Relaxed structures: Nb5C2N3

One point defect at a time was put into Nb5C2N3: N-on-C antisite; N vacancy (site 2 of 2); Nb vacancy (next to 6 C). The perfect cell has 40 atoms. Its lattice was held, and the atoms relaxed.

A neutral N-on-C antisite in Nb5C2N3 (P-6m2), 40-atom cell, relaxed in PBEsol:
{"group": "P3m1", "cell": {"a": 5.944, "c": 14.251}, "sites": [["C", "1a", 0, 0, 0.1018], ["C", "3d", 0.0013, 0.5007, 0.1018], ["C", "3d", 0.5, 0, 0.8975], ["N", "1a", 0, 0, 0.3032], ["N", "1a", 0, 0, 0.5001], ["N", "1a", 0, 0, 0.6974], ["N", "1a", 0, 0, 0.8974], ["N", "3d", 0.0021, 0.5011, 0.6974], ["N", "3d", 0.5001, 0.0002, 0.3031], ["N", "3d", 0.5001, 0.0003, 0.5001], ["Nb", "1c", "2/3", "1/3", 0.1995], ["Nb", "1c", "2/3", "1/3", 0.4002], ["Nb", "1c", "2/3", "1/3", 0.5999], ["Nb", "1c", "2/3", "1/3", 0.8002], ["Nb", "1c", "2/3", "1/3", 0.9999], ["Nb", "3d", 0.1666, 0.3333, 0.4002], ["Nb", "3d", 0.1667, 0.3333, 0.5999], ["Nb", "3d", 0.1667, 0.3334, 0.0002], ["Nb", "3d", 0.1667, 0.3335, 0.1996], ["Nb", "3d", 0.1668, 0.3337, 0.8002]]}

A neutral N vacancy (site 2 of 2) in Nb5C2N3 (P-6m2), 40-atom cell, relaxed in PBEsol:
{"group": "P-6m2", "cell": {"a": 5.944, "c": 14.251}, "sites": [["C", "2g", 0, 0, 0.1023], ["C", "6n", 0, 0.5, 0.1025], ["N", "2g", 0, 0, 0.3044], ["N", "3k", 0.0011, 0.5005, 0.5], ["N", "6n", 0.0015, 0.5008, 0.3031], ["Nb", "1e", "2/3", "1/3", 0], ["Nb", "2i", "2/3", "1/3", 0.1988], ["Nb", "2i", "2/3", "1/3", 0.4005], ["Nb", "3j", 0.1668, 0.3335, 0], ["Nb", "6n", 0.1664, 0.3327, 0.1996], ["Nb", "6n", 0.1683, 0.3366, 0.399]]}

A neutral Nb vacancy (next to 6 C) in Nb5C2N3 (P-6m2), 40-atom cell, relaxed in PBEsol:
{"group": "P-6m2", "cell": {"a": 5.944, "c": 14.251}, "sites": [["C", "2h", "1/3", "2/3", 0.1008], ["C", "6n", 0.3574, 0.1787, 0.1053], ["N", "1d", "1/3", "2/3", 0.5], ["N", "2h", "1/3", "2/3", 0.3053], ["N", "3k", 0.3319, 0.1659, 0.5], ["N", "6n", 0.3309, 0.1655, 0.3018], ["Nb", "2g", 0, 0, 0.19], ["Nb", "2g", 0, 0, 0.3983], ["Nb", "3j", 0.5058, 0.0116, 0], ["Nb", "6n", 0.0036, 0.5018, 0.1991], ["Nb", "6n", 0.5001, 0.0001, 0.3999]]}
